Relaxed structures: Sn2OF2

Biaxial strain was applied to Sn2OF2 in the (001) plane. Positive strain is tensile. The atoms and the rest of the lattice relaxed, so that the only stress is the imposed one.

Sn2OF2 (C2/m), relaxed in rev-vdW-DF2 (VASP):
{"group": "C2/m", "cell": {"a": 9.209, "b": 7.906, "c": 5.18, "beta": 98.07}, "sites": [["F", "8j", 0.1737, 0.3112, 0.2007], ["O", "4i", 0.1105, 0.5, 0.6944], ["Sn", "4h", 0, 0.29, 0.5], ["Sn", "4i", 0.2122, 0, 0.009]]}

Sn2OF2 (C2/m), -1% biaxial strain in the (001) plane, relaxed in rev-vdW-DF2 (VASP):
{"group": "C2/m", "cell": {"a": 9.118, "b": 7.828, "c": 5.224, "beta": 98.24}, "sites": [["F", "8j", 0.1726, 0.3099, 0.1992], ["O", "4i", 0.1122, 0.5, 0.6926], ["Sn", "4h", 0, 0.288, 0.5], ["Sn", "4i", 0.2105, 0, 0.0087]]}

Sn2OF2 (C2/m), -0.5% biaxial strain in the (001) plane, relaxed in rev-vdW-DF2 (VASP):
{"group": "C2/m", "cell": {"a": 9.164, "b": 7.867, "c": 5.202, "beta": 98.16}, "sites": [["F", "8j", 0.1732, 0.3106, 0.2001], ["O", "4i", 0.1113, 0.5, 0.6937], ["Sn", "4h", 0, 0.289, 0.5], ["Sn", "4i", 0.2113, 0, 0.0089]]}

Sn2OF2 (C2/m), +0.5% biaxial strain in the (001) plane, relaxed in rev-vdW-DF2 (VASP):
{"group": "C2/m", "cell": {"a": 9.256, "b": 7.946, "c": 5.16, "beta": 97.98}, "sites": [["F", "8j", 0.1743, 0.3119, 0.2016], ["O", "4i", 0.1095, 0.5, 0.6955], ["Sn", "4h", 0, 0.291, 0.5], ["Sn", "4i", 0.213, 0, 0.0092]]}

Sn2OF2 (C2/m), +1% biaxial strain in the (001) plane, relaxed in rev-vdW-DF2 (VASP):
{"group": "C2/m", "cell": {"a": 9.302, "b": 7.986, "c": 5.14, "beta": 97.9}, "sites": [["F", "8j", 0.1746, 0.3126, 0.2022], ["O", "4i", 0.1088, 0.5, 0.6962], ["Sn", "4h", 0, 0.292, 0.5], ["Sn", "4i", 0.2139, 0, 0.0093]]}

Sn2OF2 (C2/m), +1% biaxial strain in the (001) plane, other dimensions held, relaxed in rev-vdW-DF2 (VASP):
{"group": "C2/m", "cell": {"a": 9.302, "b": 7.986, "c": 5.181, "beta": 98.15}, "sites": [["F", "8j", 0.1728, 0.3125, 0.2004], ["O", "4i", 0.1097, 0.5, 0.6948], ["Sn", "4h", 0, 0.2921, 0.5], ["Sn", "4i", 0.2149, 0, 0.0072]]}
